Relaxed structures: ScInB2O6

A uniaxial stress strained ScInB2O6 along [1-100]. Positive strain is tensile. The atoms and the rest of the lattice relaxed, so that the only stress is the imposed one.

ScInB2O6 (R-3), relaxed in PBEsol (VASP):
{"group": "R-3", "cell": {"a": 4.813, "c": 15.311}, "sites": [["B", "6c", 0, 0, 0.2502], ["In", "3b", 0, 0, 0.5], ["O", "18f", 0.0096, 0.2921, 0.7492], ["Sc", "3a", 0, 0, 0]]}

ScInB2O6 (R-3), -2.4% uniaxial strain along [1-100], relaxed in PBEsol (VASP):
{"group": "P-1", "cell": {"a": 4.735, "b": 4.736, "c": 5.839, "alpha": 91.24, "beta": 113.73, "gamma": 118.42}, "sites": [["B", "2i", 0.4991, 0.249, 0.7507], ["In", "1g", 0, 0.5, 0.5], ["O", "2i", 0.205, 0.2416, 0.7522], ["O", "2i", 0.2196, 0.4606, 0.2476], ["O", "2i", 0.4893, 0.0364, 0.2478], ["Sc", "1a", 0, 0, 0]]}

ScInB2O6 (R-3), -1.2% uniaxial strain along [1-100], relaxed in PBEsol (VASP):
{"group": "P-1", "cell": {"a": 4.774, "b": 4.774, "c": 5.825, "alpha": 114.11, "beta": 90.61, "gamma": 119.21}, "sites": [["B", "2i", 0.2497, 0.4998, 0.7507], ["In", "1f", 0.5, 0, 0.5], ["O", "2i", 0.034, 0.4891, 0.2478], ["O", "2i", 0.2414, 0.2073, 0.7522], ["O", "2i", 0.4588, 0.2178, 0.2477], ["Sc", "1a", 0, 0, 0]]}

ScInB2O6 (R-3), +1.2% uniaxial strain along [1-100], relaxed in PBEsol (VASP):
{"group": "P-1", "cell": {"a": 4.795, "b": 4.852, "c": 5.793, "alpha": 114.7, "beta": 90.03, "gamma": 119.61}, "sites": [["B", "2i", 0.2507, 0.5003, 0.7506], ["In", "1f", 0.5, 0, 0.5], ["O", "2i", 0.0295, 0.7885, 0.2477], ["O", "2i", 0.2408, 0.7816, 0.7523], ["O", "2i", 0.4556, 0.4891, 0.2478], ["Sc", "1a", 0, 0, 0]]}

ScInB2O6 (R-3), +2.4% uniaxial strain along [1-100], relaxed in PBEsol (VASP):
{"group": "P-1", "cell": {"a": 4.777, "b": 4.891, "c": 5.777, "alpha": 114.95, "beta": 90.06, "gamma": 119.23}, "sites": [["B", "2i", 0.2511, 0.5002, 0.7506], ["In", "1f", 0.5, 0, 0.5], ["O", "2i", 0.0274, 0.7866, 0.2476], ["O", "2i", 0.2405, 0.7793, 0.7524], ["O", "2i", 0.4542, 0.4893, 0.2477], ["Sc", "1a", 0, 0, 0]]}

ScInB2O6 (R-3), +2.4% uniaxial strain along [1-100], other dimensions held, relaxed in PBEsol (VASP):
{"group": "P-1", "cell": {"a": 4.813, "b": 4.9, "c": 5.819, "alpha": 65.41, "beta": 65.57, "gamma": 60.58}, "sites": [["B", "2i", 0.2501, 0.2506, 0.2494], ["In", "1h", 0.5, 0.5, 0.5], ["O", "2i", 0.0281, 0.4605, 0.7527], ["O", "2i", 0.2401, 0.9729, 0.2478], ["O", "2i", 0.4564, 0.7583, 0.7524], ["Sc", "1a", 0, 0, 0]]}
